ZrWS4 (P2/m)

ZrWS4 was modelled from ZrWTe4 (P2/m; itself made from ZrTiTe4 by substitution) by replacing Te by S.

We optimised the atoms and lattice with plane-wave rev-vdW-DF2 in VASP, keeping the symmetry.

Computing times, on virtual CPUs of a shared server
Method | k-points | One run
rev-vdW-DF2 (VASP) | 7×12×7 | 3.2 min on 2 CPUs
One run is the wall time to compute the 6-atom cell from scratch, at fixed geometry with those k-points, plus any analysis of its bands, orbitals and charges, which differs between methods.

A machine-learned potential finds that this structure, once disturbed, distorts and gains at least 35 meV per atom. The density of states is a broadened average over interpolated bands, and can be 20% or more from the value at the Fermi level itself. The formation energy's elemental references include the S8 molecule.

{"space_group": "P2/m (No. 10)", "abc_angstrom": [5.819, 3.395, 5.911], "angles": [90, 90.23, 90], "sites": [["Zr", "1f", 0, 0.5, 0.5], ["S", "2n", 0.7396, 0.5, 0.1524], ["S", "2m", 0.2676, 0, 0.32], ["W", "1a", 0, 0, 0]]}

Property | rev-vdW-DF2
Formation energy (eV/atom) | −1.122
Volume per atom (Å³) | 19.46
Density of states at E_F (states/eV per atom) | 0.54

It has no band gap in rev-vdW-DF2, and the states at the Fermi level are mainly W d and S p.